Relaxed structures: BaCaAu2As2

Films of BaCaAu2As2 with (11-20) faces were cut to different thicknesses. Each has the bulk's composition, and bare surfaces. Indices refer to the conventional cell of the ordered crystal (P-3m1). The in-plane lattice was held at the bulk's, and all atoms relaxed.

The (11-20) surface of BaCaAu2As2 (P-3m1), 4.5 Å film, relaxed in PBEsol:
12
Lattice="8.3471 0 0 0 7.7203 0 0 0 15.2287" pbc="T T F"
As 2.223 1.322 6.404
As 6.124 6.398 6.404
Ba 0 3.86 6.481
Au 6.169 1.162 6.732
Au 2.178 6.558 6.732
Ca 4.174 3.86 6.827
Ca 4.174 0 8.402
Au 2.178 2.698 8.497
Au 6.169 5.022 8.497
Ba 0 0 8.747
As 6.124 2.538 8.824
As 2.223 5.182 8.824

The (11-20) surface of BaCaAu2As2 (P-3m1), 6.7 Å film, relaxed in PBEsol:
18
Lattice="8.3471 0 0 0 7.7203 0 0 0 17.4573" pbc="T T F"
As 2.361 1.474 6.333
As 5.987 6.246 6.333
Ba 0 3.86 6.431
Au 5.982 1 6.804
Ca 4.174 3.86 6.826
Au 2.365 6.72 6.804
Ba 0 0 8.729
Ca 4.174 0 8.729
Au 2.234 2.373 8.729
As 6.294 2.728 8.729
As 2.053 4.992 8.729
Au 6.113 5.347 8.729
Ca 4.174 3.86 10.632
Au 5.982 1 10.653
Au 2.365 6.72 10.653
Ba 0 3.86 11.026
As 2.361 1.474 11.124
As 5.987 6.246 11.124

The (11-20) surface of BaCaAu2As2 (P-3m1), 8.9 Å film, relaxed in PBEsol:
24
Lattice="8.3471 0 0 0 7.7203 0 0 0 19.6859" pbc="T T F"
As 2.565 1.437 6.413
As 5.782 6.283 6.413
Ba 0 3.86 6.453
Au 5.55 1.044 6.808
Ca 4.174 3.86 6.839
Au 2.798 6.677 6.808
Ba 0 0 8.435
As 6.337 2.644 8.666
As 2.01 5.076 8.666
Au 2.21 2.45 8.757
Au 6.137 5.271 8.757
Ca 4.174 0 9.089
Ca 4.174 3.86 10.597
Au 6.137 1.411 10.929
Au 2.21 6.31 10.929
As 2.01 1.216 11.02
As 6.337 6.504 11.02
Ba 0 3.86 11.251
Ca 4.174 0 12.847
Au 2.798 2.816 12.878
Au 5.55 4.904 12.878
Ba 0 0 13.233
As 5.782 2.423 13.273
As 2.565 5.297 13.273

The (11-20) surface of BaCaAu2As2 (P-3m1), 11.1 Å film, relaxed in PBEsol:
30
Lattice="8.3471 0 0 0 7.7203 0 0 0 21.9146" pbc="T T F"
As 2.56 1.444 6.366
As 5.787 6.276 6.366
Ba 0 3.86 6.476
Au 5.563 1.027 6.803
Ca 4.174 3.86 6.812
Au 2.784 6.693 6.803
Ba 0 0 8.412
Au 2.28 2.465 8.712
As 6.245 2.638 8.699
As 2.102 5.082 8.699
Au 6.067 5.256 8.712
Ca 4.174 0 9.078
As 2.054 1.265 10.957
Au 6.17 1.322 10.957
Ba 0 3.86 10.957
Ca 4.174 3.86 10.957
Au 2.178 6.398 10.957
As 6.293 6.455 10.957
Ca 4.174 0 12.836
Au 2.28 2.465 13.202
As 6.245 2.638 13.216
As 2.102 5.082 13.216
Au 6.067 5.256 13.202
Ba 0 0 13.502
Au 5.563 1.027 15.111
Ca 4.174 3.86 15.103
Au 2.784 6.693 15.111
Ba 0 3.86 15.439
As 2.56 1.444 15.549
As 5.787 6.276 15.549
